Relaxed structures: Al2PAs

A uniaxial stress strained Al2PAs along [110]. Positive strain is tensile. Indices refer to the conventional cell of the ordered crystal (P-4m2). On the cubic axes of the simpler crystal in which P and As aren't told apart, [110] is of the type <100>. The atoms and the rest of the lattice relaxed, so that the only stress is the imposed one.

Al2PAs (P-4m2), -1% uniaxial strain along [110], relaxed in PBEsol (VASP):
{"group": "C222", "cell": {"a": 5.521, "b": 5.596, "c": 11.179}, "sites": [["Al", "2b", 0, 0.5, 0], ["Al", "2c", 0, 0.5, 0.5], ["Al", "4i", 0, 0, 0.2408], ["As", "4k", 0.25, 0.25, 0.3704], ["P", "4k", 0.25, 0.25, 0.8796]]}

Al2PAs (P-4m2), +1% uniaxial strain along [110], relaxed in PBEsol (VASP):
{"group": "C222", "cell": {"a": 5.558, "b": 5.633, "c": 11.102}, "sites": [["Al", "2b", 0, 0.5, 0], ["Al", "2c", 0, 0.5, 0.5], ["Al", "4i", 0, 0, 0.2407], ["As", "4k", 0.25, 0.25, 0.6297], ["P", "4k", 0.25, 0.25, 0.1203]]}

Al2PAs (P-4m2), +2% uniaxial strain along [110], relaxed in PBEsol (VASP):
{"group": "C222", "cell": {"a": 5.54, "b": 5.688, "c": 11.066}, "sites": [["Al", "2b", 0, 0.5, 0], ["Al", "2c", 0, 0.5, 0.5], ["Al", "4i", 0, 0, 0.2406], ["As", "4k", 0.25, 0.25, 0.6297], ["P", "4k", 0.25, 0.25, 0.1202]]}

Al2PAs (P-4m2), +2% uniaxial strain along [110], other dimensions held, relaxed in PBEsol (VASP):
{"group": "C222", "cell": {"a": 5.577, "b": 5.688, "c": 11.14}, "sites": [["Al", "2b", 0, 0.5, 0], ["Al", "2c", 0, 0.5, 0.5], ["Al", "4i", 0, 0, 0.2407], ["As", "4k", 0.25, 0.25, 0.6297], ["P", "4k", 0.25, 0.25, 0.1203]]}
